Relaxed structures: FeSe

The crystal structure of FeSe was changed from P63/mmc to wurtzite, Pnma, P4/nmm or zinc blende. The composition was held, and the atoms and the lattice relaxed within each structure's symmetry.

FeSe (P63/mmc), spin-polarized, relaxed in rev-vdW-DF2 (VASP):
{"group": "P6_3/mmc", "cell": {"a": 3.775, "c": 4.965}, "sites": [["Fe", "2a", 0, 0, 0], ["Se", "2c", "1/3", "2/3", 0.25]]}

FeSe (Pnma), relaxed in rev-vdW-DF2 (VASP):
{"group": "Pnma", "cell": {"a": 5.382, "b": 3.534, "c": 5.874}, "sites": [["Fe", "4c", 0.0121, 0.25, 0.2016], ["Se", "4c", 0.2128, 0.25, 0.5858]]}
